Relaxed structures: SmCoSi3

One point defect at a time was put into SmCoSi3: Sm vacancy; Co-on-Sm antisite; He interstitial. The perfect cell has 30 atoms. Its lattice was held, and the atoms relaxed.

SmCoSi3 (Fmm2), spin-polarized, relaxed in PBEsol:
{"group": "Fmm2", "cell": {"a": 5.71, "b": 5.719, "c": 9.537}, "sites": [["Co", "4a", 0, 0, 0.3428], ["Si", "4a", 0, 0, 0.5744], ["Si", "8b", 0.25, 0.25, 0.2437], ["Sm", "4a", 0, 0, 0.0008]]}

A neutral Sm vacancy in SmCoSi3 (Fmm2), 30-atom cell, spin-polarized, relaxed in PBEsol:
29
Lattice="6.0626 2.0248 -4.7686 -6.0626 -2.0248 -4.7686 0.0058 8.0816 0" pbc="T T T"
Sm -0.002 4.051 -9.526
Si -2.064 4.037 -7.253
Si -2.046 0.001 -7.24
Si -0.014 2.023 -7.246
Si 2.019 4.084 -7.133
Si 0.038 6.056 -7.148
Si 2.03 8.041 -7.133
Co -4.041 -0.003 -6.258
Co -0.035 0.019 -6.289
Co -0.037 4.018 -6.274
Co 4.079 4.025 -6.289
Co 4.087 8.107 -6.274
Co -4.038 4.038 -6.201
Sm 2.022 2.022 -4.77
Sm -2.011 6.05 -4.757
Sm -1.988 2.026 -4.749
Sm 6.032 2.017 -4.749
Si 0.107 4.133 -4.091
Si 3.933 4.146 -4.114
Si 0.117 7.979 -4.114
Si 3.943 7.992 -4.091
Si -4.041 -0.003 -4.041
Si -4.038 4.038 -4.002
Si -2.005 -0.004 -2.478
Si 0.027 2.018 -2.471
Si 2.032 4.066 -2.462
Si 0.051 6.063 -2.484
Si 2.018 8.059 -2.462
Si -2.051 4.045 -2.379

A neutral Co-on-Sm antisite in SmCoSi3 (Fmm2), 30-atom cell, spin-polarized, relaxed in PBEsol:
30
Lattice="6.0626 2.0248 -4.7686 -6.0626 -2.0248 -4.7686 0.0058 8.0816 0" pbc="T T T"
Sm -0.064 0.005 -9.479
Sm -0.007 4.036 -9.469
Si -2.023 -0.003 -7.163
Si 0.005 2.02 -7.158
Si 2.028 3.882 -7.166
Si -2.052 4.042 -7.156
Si -0.16 6.061 -7.191
Si 2.021 8.243 -7.166
Co 2.025 6.063 -6.348
Co -4.041 -0.003 -6.225
Co 0.024 4.066 -6.23
Co 4.026 4.068 -6.226
Co 0.023 8.057 -6.226
Co 4.026 8.059 -6.23
Co -4.038 4.038 -6.086
Sm -1.955 2.014 -4.711
Sm 2.022 2.022 -4.657
Sm -2.007 6.065 -4.701
Si -4.041 -0.003 -4.051
Si 0.135 4.164 -4.044
Si 3.925 4.157 -4.022
Si 0.124 7.968 -4.022
Si 3.915 7.961 -4.044
Si -4.038 4.038 -3.879
Si -2.024 -0.001 -2.389
Si 0.004 2.022 -2.395
Si -1.853 4.04 -2.422
Si 2.022 4.078 -2.383
Si 0.039 6.059 -2.387
Si 2.027 8.047 -2.383
